Relaxed structures: CaLaGeSn

In CaLaGeSn, a fraction x of the Ca atoms was replaced by Ba. Every composition used one cell of 12 atoms with 3 of these sites, and the atoms and the lattice relaxed.

CaLaGeSn (C2), relaxed in r2SCAN:
{"group": "C2", "cell": {"a": 4.73, "b": 11.404, "c": 4.248, "beta": 90.04}, "sites": [["Ca", "2a", 0, 0.9951, 0], ["Ge", "2b", 0, 0.4467, 0.5], ["La", "2b", 0, 0.7191, 0.5], ["Sn", "2a", 0, 0.2851, 0]]}

CaLaGeSn (C2), relaxed in PBEsol:
{"group": "C2", "cell": {"a": 4.669, "b": 11.275, "c": 4.203, "beta": 90.03}, "sites": [["Ca", "2a", 0, 0.9957, 0], ["Ge", "2b", 0, 0.4467, 0.5], ["La", "2b", 0, 0.7191, 0.5], ["Sn", "2a", 0, 0.2846, 0]]}

CaLaGeSn (C2), relaxed in r2SCAN+D3(BJ):
{"group": "C2", "cell": {"a": 4.703, "b": 11.336, "c": 4.223, "beta": 90.03}, "sites": [["Ca", "2a", 0, 0.9954, 0], ["Ge", "2b", 0, 0.4468, 0.5], ["La", "2b", 0, 0.7188, 0.5], ["Sn", "2a", 0, 0.2851, 0]]}

BaCa2La3Ge3Sn3 (C2), relaxed in PBEsol:
{"group": "C2", "cell": {"a": 9.713, "b": 11.508, "c": 6.352, "beta": 102.66}, "sites": [["Ba", "2a", 0, 0.0046, 0], ["Ca", "4c", 0.168, 0.4947, 0.3382], ["Ge", "2b", 0, 0.9364, 0.5], ["Ge", "4c", 0.1607, 0.4466, 0.8273], ["La", "2b", 0, 0.2193, 0.5], ["La", "4c", 0.165, 0.7196, 0.8338], ["Sn", "2a", 0, 0.294, 0], ["Sn", "4c", 0.1704, 0.781, 0.3353]]}

BaCa2La3Ge3Sn3 (C2), relaxed in r2SCAN+D3(BJ):
{"group": "C2", "cell": {"a": 9.777, "b": 11.578, "c": 6.399, "beta": 102.54}, "sites": [["Ba", "2a", 0, 0.0047, 0], ["Ca", "4c", 0.1678, 0.4942, 0.3389], ["Ge", "2b", 0, 0.9363, 0.5], ["Ge", "4c", 0.1598, 0.4468, 0.8272], ["La", "2b", 0, 0.2195, 0.5], ["La", "4c", 0.1647, 0.7196, 0.8342], ["Sn", "2a", 0, 0.2951, 0], ["Sn", "4c", 0.1705, 0.7807, 0.3357]]}

Ba2CaLa3Ge3Sn3 (C2), relaxed in PBEsol:
{"group": "C2", "cell": {"a": 9.796, "b": 11.763, "c": 6.416, "beta": 102.36}, "sites": [["Ba", "4c", 0.1641, 0.8372, 0.8303], ["Ca", "2b", 0, 0.3273, 0.5], ["Ge", "2a", 0, 0.2778, 0], ["Ge", "4c", 0.1733, 0.7689, 0.3398], ["La", "2a", 0, 0.5532, 0], ["La", "4c", 0.1682, 0.0555, 0.3342], ["Sn", "2b", 0, 0.6101, 0.5], ["Sn", "4c", 0.1627, 0.1235, 0.8324]]}

Ba2CaLa3Ge3Sn3 (C2), relaxed in r2SCAN+D3(BJ):
{"group": "C2", "cell": {"a": 9.878, "b": 11.839, "c": 6.475, "beta": 102.3}, "sites": [["Ba", "4c", 0.1642, 0.837, 0.8289], ["Ca", "2b", 0, 0.3268, 0.5], ["Ge", "2a", 0, 0.2767, 0], ["Ge", "4c", 0.1747, 0.7693, 0.3394], ["La", "2a", 0, 0.5535, 0], ["La", "4c", 0.1688, 0.0562, 0.3339], ["Sn", "2b", 0, 0.608, 0.5], ["Sn", "4c", 0.1626, 0.1242, 0.8319]]}

BaLaGeSn (Amm2), relaxed in r2SCAN:
{"group": "Amm2", "cell": {"a": 4.374, "b": 4.905, "c": 12.309}, "sites": [["Ba", "2a", 0, 0, 0.0025], ["Ge", "2b", 0.5, 0, 0.4296], ["La", "2b", 0.5, 0, 0.7296], ["Sn", "2a", 0, 0, 0.2844]]}

BaLaGeSn (started in Amm2), relaxed in PBEsol:
{"group": "C2", "cell": {"a": 4.833, "b": 12.083, "c": 4.302, "beta": 90.02}, "sites": [["Ba", "2a", 0, 0.9969, 0], ["Ge", "2b", 0, 0.5679, 0.5], ["La", "2b", 0, 0.2747, 0.5], ["Sn", "2a", 0, 0.7144, 0]]}

BaLaGeSn (Amm2), relaxed in r2SCAN+D3(BJ):
{"group": "Amm2", "cell": {"a": 4.339, "b": 4.888, "c": 12.183}, "sites": [["Ba", "2a", 0, 0, 0.0028], ["Ge", "2b", 0.5, 0, 0.4314], ["La", "2b", 0.5, 0, 0.7268], ["Sn", "2a", 0, 0, 0.2851]]}
